Cd7STe6 (I-4m2)

This crystal was derived from Hg7STe6 (I-4m2; itself made from HgTe by substitution) by replacing Hg by Cd.

How was it computed?
The geometry is from r2SCAN (VASP, 450 eV cutoff) under symmetry constraints. Single-point runs followed with the hybrid HSE06 (VASP). Values from PBEsol (VASP) follow a separate relaxation.

Computing times, on virtual CPUs of a shared Intel Xeon server
Method | k-points | One run
r2SCAN (VASP) | 6×6×6 | 3.6 min on 16 CPUs
PBEsol (VASP) | 6×6×6 | 4.5 min on 2 CPUs
mBEEF (VASP) | 6×6×6 | 7 min on 8 CPUs
Hartree-Fock (VASP) | 3×3×3 | 11 min on 16 CPUs
HSE06 (VASP) | 3×3×3 | 6.7 min on 16 CPUs
One run is the wall time to compute the 14-atom cell from scratch, at fixed geometry with those k-points, plus any analysis of its bands, orbitals and charges, which differs between methods.

Spin-orbit coupling is left out of the properties listed below, though the crystal holds Te. The formation energy's elemental references include the S8 molecule.

What does the calculation predict?
Property | r2SCAN | HSE06 | PBEsol
Band gap (eV) | 1.08 | 1.46 | 0.58
Formation energy (eV/atom) | −0.582 | n/a | −0.398
Volume per atom (Å³) | 33.69 | n/a | 32.71
Harmonic-mean electron mass (m_e) | 0.094 | n/a | 0.056

In r2SCAN the gap is direct; the valence edge is mainly Te p; the conduction edge is mainly Cd s and Te s. Hartree-Fock typically makes a semiconductor's gap 5.9 eV too wide. Hartree-Fock in the program VASP disagrees on the band gap, giving 7.09 eV. mBJ in the program VASP has no result, as it failed a test of convergence.

What is known of its stability?
At 0 K, the machine-learned potential PET-OMat-S finds no imaginary vibration in a supercell of 56 atoms.

Where are the atoms?
Tetragonal, I-4m2 (No. 119), with a = 4.582 Å, c = 44.928 Å
S 2c (0, 1/2, 1/4)
Te 4f (1/2, 0, 0.1851), 4f (0, 1/2, 0.1112), 4f (1/2, 0, 0.0371)
Cd 4e (0, 0, 0.0741), 4e (0, 0, 0.3518), 4e (0, 0, 0.2219), 2b (0, 0, 1/2)